Relaxed structures from a DFT study of interstitial Al in GeSi (F-43m)

They can include metastable forms and reference structures, such as a clean host or a free molecule. Learned potentials proposed many of the starting structures, and made any amorphous part.

A periodic cell (AlGe27Si27, charge +3), relaxed in HSE06:
55
Lattice="-8.3202 0 8.3202 0 8.3202 8.3202 -8.3202 8.3202 0" pbc="T T T"
Ge -0.006 0.015 0.013
Ge -2.665 2.666 0.066
Ge -5.52 5.517 0.073
Ge -2.661 0.047 2.671
Ge -0.049 2.673 2.678
Ge -5.529 2.765 2.777
Ge -8.307 5.531 2.79
Ge -2.779 5.52 2.781
Ge -5.54 8.293 2.789
Si -4.159 4.151 4.163
Si -6.917 6.91 4.164
Si -9.688 9.694 4.19
Ge -5.505 0.045 5.499
Ge -8.304 2.772 5.538
Ge -2.774 2.764 5.532
Ge -5.538 5.525 5.542
Ge -0.073 5.523 5.523
Ge -8.298 8.288 5.537
Ge -2.786 8.293 5.543
Ge -11.038 5.555 5.554
Ge -5.549 11.022 5.554
Si -6.915 4.148 6.917
Si -4.16 6.911 6.922
Si -9.685 6.962 6.968
Si -12.445 9.71 6.951
Si -6.957 9.686 6.958
Si -9.725 12.45 6.951
Ge -5.534 2.772 8.306
Ge -8.296 5.52 8.297
Ge -2.784 5.533 8.312
Ge -11.079 8.324 8.331
Ge -5.533 8.291 8.301
Ge -8.319 11.088 8.319
Si -9.692 4.196 9.702
Si -12.441 6.957 9.723
Si -6.97 6.966 9.684
Si -15.191 9.677 9.68
Si -9.706 9.726 9.7
Si -4.186 9.689 9.699
Si -6.95 12.449 9.727
Si -12.463 12.46 9.706
Si -9.664 15.196 9.669
Ge -5.551 5.565 11.041
Ge -8.335 8.328 11.075
Ge -11.089 11.086 11.089
Si -9.722 6.96 12.441
Si -6.955 9.713 12.441
Si -15.34 12.405 12.422
Si -12.382 15.34 12.385
Si -12.453 9.698 12.457
Si -9.704 12.457 12.463
Al -13.797 13.83 13.811
Si -9.675 9.673 15.197
Si -12.407 12.393 15.35
Si -15.26 15.245 15.26

A periodic cell (AlGe27Si27, charge -1), relaxed in HSE06:
55
Lattice="-8.3202 0 8.3202 0 8.3202 8.3202 -8.3202 8.3202 0" pbc="T T T"
Ge -0.066 0.034 0.073
Ge -5.557 5.538 0.07
Ge -2.708 0.029 2.719
Ge -5.543 2.761 2.783
Ge -8.306 5.534 2.787
Ge -2.777 5.518 2.781
Ge -5.543 8.319 2.785
Ge -8.342 11.024 2.765
Si -4.161 4.164 4.163
Si -6.933 6.948 4.165
Si -9.713 9.704 4.181
Ge -5.546 0.027 5.549
Ge -2.791 2.756 5.547
Ge -11.025 5.538 5.534
Ge -2.784 8.318 5.546
Ge -5.548 11.065 5.548
Ge -8.308 2.757 5.556
Ge -5.546 5.543 5.55
Ge -0.068 5.537 5.566
Ge -8.311 8.315 5.554
Si -6.934 4.167 6.936
Si -9.679 6.949 6.943
Si -4.162 6.952 6.934
Si -6.955 9.722 6.949
Si -12.466 9.72 6.952
Si -9.75 12.472 6.953
Ge -5.552 2.761 8.312
Ge -8.317 5.519 8.322
Ge -2.79 5.538 8.312
Ge -11.094 8.294 8.324
Ge -5.551 8.323 8.313
Ge -2.754 11.04 8.338
Ge -8.336 11.084 8.326
Si -9.704 4.158 9.714
Si -12.471 6.952 9.737
Si -6.944 6.954 9.684
Si -15.242 9.71 9.709
Si -9.71 9.697 9.708
Si -4.171 9.709 9.713
Si -12.463 12.472 9.679
Si -6.958 12.471 9.733
Si -9.707 15.232 9.713
Ge -5.54 5.535 11.032
Ge -8.324 8.298 11.093
Ge -11.086 11.084 11.086
Si -15.316 12.487 12.428
Si -12.412 15.306 12.412
Si -9.734 6.952 12.474
Si -12.463 9.722 12.465
Si -6.948 9.719 12.468
Si -9.672 12.469 12.464
Al -13.878 13.907 13.87
Si -9.703 9.707 15.242
Si -12.42 12.489 15.309
Si -15.328 15.314 15.329

A periodic cell (AlGe27Si27, charge +2, net moment 1 μB), relaxed in DD-RSH-CAM:
55
Lattice="-8.3202 0 8.3202 0 8.3202 8.3202 -8.3202 8.3202 0" pbc="T T T"
Ge -0.041 0.019 0.05
Ge -2.693 2.675 0.052
Ge -5.53 5.535 0.05
Ge -2.687 0.027 2.698
Ge -0.044 2.674 2.702
Ge -5.531 2.764 2.771
Ge -8.298 5.532 2.78
Ge -2.771 5.523 2.775
Ge -5.536 8.292 2.781
Si -4.152 4.149 4.157
Si -6.914 6.914 4.163
Si -9.696 9.687 4.184
Ge -5.535 0.04 5.533
Ge -8.304 2.765 5.542
Ge -11.027 5.539 5.545
Ge -5.533 5.523 5.539
Ge -0.045 5.537 5.53
Ge -8.296 8.293 5.538
Ge -2.777 8.294 5.541
Ge -5.538 11.026 5.54
Ge -11.086 11.084 5.536
Si -6.916 4.15 6.918
Si -4.157 6.915 6.918
Si -12.451 9.714 6.943
Si -6.944 9.692 6.946
Si -9.71 12.461 6.939
Si -9.682 6.951 6.952
Ge -5.54 2.765 8.306
Ge -8.3 5.519 8.302
Ge -2.774 5.533 8.302
Ge -11.076 8.32 8.32
Ge -5.532 8.296 8.3
Ge -8.314 11.087 8.315
Si -9.694 4.18 9.702
Si -12.444 6.95 9.714
Si -6.953 6.954 9.682
Si -15.206 9.68 9.692
Si -9.701 9.718 9.698
Si -4.179 9.685 9.705
Si -12.457 12.46 9.685
Si -6.939 12.459 9.714
Si -9.688 15.206 9.695
Ge -5.546 5.54 11.027
Ge -8.322 8.322 11.075
Ge -11.084 11.087 11.084
Si -9.711 6.953 12.447
Si -6.945 9.714 12.45
Si -15.319 12.412 12.401
Si -12.416 15.311 12.414
Si -12.451 9.692 12.454
Si -9.685 12.459 12.458
Al -13.835 13.838 13.84
Si -9.684 9.679 15.211
Si -12.396 12.406 15.327
Si -15.284 15.293 15.286

A periodic cell (AlGe27Si27, charge +1), relaxed in DD-RSH-CAM:
55
Lattice="-8.3202 0 8.3202 0 8.3202 8.3202 -8.3202 8.3202 0" pbc="T T T"
Ge -2.723 2.694 0.027
Ge -5.54 5.534 0.048
Ge -0.053 0.019 0.063
Ge -2.687 0.019 2.705
Ge -8.347 11.003 2.728
Ge -8.297 5.532 2.777
Ge -2.761 5.521 2.767
Ge -5.532 8.299 2.776
Si -4.146 4.143 4.153
Si -6.911 6.918 4.16
Si -9.692 9.681 4.172
Ge -5.537 0.034 5.537
Ge -11.031 5.535 5.529
Ge -5.532 5.518 5.539
Ge -0.039 5.536 5.541
Ge -8.295 8.297 5.539
Ge -2.77 8.302 5.539
Ge -5.537 11.034 5.532
Ge -11.08 11.076 5.534
Si -6.922 4.145 6.924
Si -9.682 6.939 6.935
Si -4.154 6.92 6.919
Si -12.459 9.716 6.937
Si -6.934 9.693 6.936
Si -9.716 12.465 6.936
Ge -8.309 5.52 8.309
Ge -2.77 5.536 8.304
Ge -11.078 8.313 8.312
Ge -5.534 8.302 8.303
Ge -13.864 11.076 8.311
Ge -8.311 11.089 8.312
Si -9.693 4.158 9.701
Si -12.453 6.94 9.711
Si -6.939 6.942 9.682
Si -15.222 9.68 9.7
Si -9.696 9.709 9.694
Si -4.163 9.68 9.702
Si -12.46 12.463 9.676
Si -6.933 12.462 9.72
Si -9.692 15.22 9.703
Ge -5.537 5.533 11.03
Ge -8.314 8.316 11.078
Ge -11.079 11.089 11.078
Ge -5.525 11.075 11.085
Si -15.308 12.426 12.405
Si -12.425 15.305 12.417
Si -9.708 6.943 12.457
Si -12.453 9.693 12.457
Si -6.935 9.715 12.458
Si -9.676 12.462 12.459
Ge -8.309 11.077 13.864
Al -13.856 13.865 13.858
Si -9.691 9.682 15.228
Si -12.405 12.422 15.309
Si -15.291 15.307 15.296

A periodic cell (AlGe27Si27, net moment 1 μB), relaxed in DD-RSH-CAM:
55
Lattice="-8.3202 0 8.3202 0 8.3202 8.3202 -8.3202 8.3202 0" pbc="T T T"
Ge -0.052 0.018 0.06
Ge -5.542 5.531 0.052
Ge -2.689 0.019 2.705
Ge -8.338 11.006 2.74
Ge -8.294 5.525 2.777
Ge -2.763 5.513 2.768
Ge -5.53 8.302 2.775
Si -4.147 4.146 4.153
Si -6.914 6.926 4.157
Si -9.694 9.685 4.172
Ge -5.536 0.026 5.536
Ge -11.021 5.533 5.526
Ge -5.532 5.524 5.54
Ge -0.047 5.53 5.546
Ge -8.296 8.298 5.542
Ge -2.771 8.302 5.536
Ge -5.536 11.041 5.536
Ge -11.087 11.069 5.534
Si -6.921 4.148 6.923
Si -9.674 6.939 6.936
Si -4.151 6.929 6.921
Si -12.456 9.713 6.938
Si -6.939 9.701 6.939
Si -9.725 12.462 6.939
Ge -8.306 5.512 8.309
Ge -2.773 5.529 8.303
Ge -11.079 8.3 8.312
Ge -5.536 8.305 8.303
Ge -2.732 11.021 8.336
Ge -13.863 11.071 8.307
Ge -8.317 11.079 8.314
Si -9.691 4.152 9.702
Si -12.454 6.941 9.718
Si -6.937 6.942 9.678
Si -15.225 9.686 9.699
Si -9.698 9.7 9.696
Si -4.16 9.688 9.701
Si -12.455 12.462 9.672
Si -6.938 12.461 9.72
Si -9.691 15.218 9.702
Ge -5.532 5.529 11.025
Ge -8.314 8.303 11.079
Ge -11.078 11.081 11.078
Ge -5.527 11.071 11.088
Si -15.305 12.449 12.41
Si -12.412 15.303 12.408
Si -9.714 6.942 12.458
Si -12.451 9.701 12.456
Si -6.937 9.712 12.456
Si -9.669 12.461 12.456
Ge -8.304 11.07 13.864
Al -13.858 13.878 13.854
Si -9.691 9.687 15.229
Si -12.407 12.451 15.303
Si -15.302 15.303 15.303

A periodic cell (AlGe27Si27, charge +3), relaxed in DD-RSH-CAM:
55
Lattice="-8.3202 0 8.3202 0 8.3202 8.3202 -8.3202 8.3202 0" pbc="T T T"
Ge -2.664 2.663 0.068
Ge -5.522 5.516 0.077
Ge -2.652 0.048 2.664
Ge -0.05 2.672 2.676
Ge -5.529 2.764 2.779
Ge -8.311 5.531 2.794
Ge -2.779 5.522 2.782
Ge -5.539 8.294 2.792
Si -4.159 4.152 4.162
Si -6.916 6.909 4.164
Si -9.687 9.694 4.192
Ge -5.5 0.044 5.493
Ge -8.306 2.772 5.537
Ge -2.776 2.763 5.533
Ge -5.538 5.525 5.543
Ge -0.078 5.522 5.524
Ge -8.299 8.285 5.537
Ge -2.788 8.294 5.543
Ge -11.041 5.557 5.555
Ge -5.549 11.023 5.554
Si -6.914 4.146 6.917
Si -4.16 6.91 6.921
Si -9.685 6.961 6.968
Si -12.447 9.708 6.951
Si -6.955 9.684 6.955
Si -9.73 12.451 6.952
Ge -8.322 0.014 8.328
Ge -8.295 5.519 8.296
Ge -2.788 5.533 8.315
Ge -11.079 8.325 8.331
Ge -5.533 8.289 8.301
Ge -13.853 11.092 8.307
Ge -8.317 11.09 8.317
Si -9.692 4.197 9.702
Si -12.442 6.958 9.723
Si -6.971 6.965 9.684
Si -15.191 9.675 9.679
Si -9.704 9.728 9.698
Si -4.187 9.688 9.7
Si -6.951 12.45 9.731
Si -12.467 12.462 9.711
Si -9.657 15.194 9.663
Ge -5.553 5.568 11.044
Ge -8.335 8.329 11.074
Ge -11.088 11.087 11.087
Si -9.723 6.962 12.441
Si -6.956 9.712 12.443
Si -15.343 12.406 12.425
Si -12.375 15.342 12.38
Si -12.453 9.701 12.456
Si -9.708 12.458 12.467
Al -13.795 13.83 13.809
Si -9.674 9.671 15.196
Si -15.255 15.241 15.254
Si -12.409 12.393 15.353

A periodic cell (AlGe27Si27, charge -1), relaxed in DD-RSH-CAM:
55
Lattice="-8.3202 0 8.3202 0 8.3202 8.3202 -8.3202 8.3202 0" pbc="T T T"
Ge -0.066 0.034 0.073
Ge -5.557 5.538 0.07
Ge -2.708 0.029 2.719
Ge -5.543 2.761 2.783
Ge -8.306 5.534 2.787
Ge -2.777 5.518 2.781
Ge -5.543 8.319 2.785
Ge -8.342 11.024 2.765
Si -4.161 4.164 4.163
Si -6.933 6.948 4.165
Si -9.713 9.704 4.181
Ge -5.546 0.027 5.549
Ge -2.791 2.756 5.547
Ge -11.025 5.538 5.534
Ge -2.784 8.318 5.546
Ge -5.548 11.065 5.548
Ge -8.308 2.757 5.556
Ge -5.546 5.543 5.55
Ge -0.068 5.537 5.566
Ge -8.311 8.315 5.554
Si -6.934 4.167 6.936
Si -9.679 6.949 6.943
Si -4.162 6.952 6.934
Si -6.955 9.722 6.949
Si -12.466 9.72 6.952
Si -9.75 12.472 6.953
Ge -5.552 2.761 8.312
Ge -8.317 5.519 8.322
Ge -2.79 5.538 8.312
Ge -11.094 8.294 8.324
Ge -5.551 8.323 8.313
Ge -2.754 11.04 8.338
Ge -8.336 11.084 8.326
Si -9.704 4.158 9.714
Si -12.471 6.952 9.737
Si -6.944 6.954 9.684
Si -15.242 9.71 9.709
Si -9.71 9.697 9.708
Si -4.171 9.709 9.713
Si -12.463 12.472 9.679
Si -6.958 12.471 9.733
Si -9.707 15.232 9.713
Ge -5.54 5.535 11.032
Ge -8.324 8.298 11.093
Ge -11.086 11.084 11.086
Si -15.316 12.487 12.428
Si -12.412 15.306 12.412
Si -9.734 6.952 12.474
Si -12.463 9.722 12.465
Si -6.948 9.719 12.468
Si -9.672 12.469 12.464
Al -13.878 13.907 13.87
Si -9.703 9.707 15.242
Si -12.42 12.489 15.309
Si -15.328 15.314 15.329
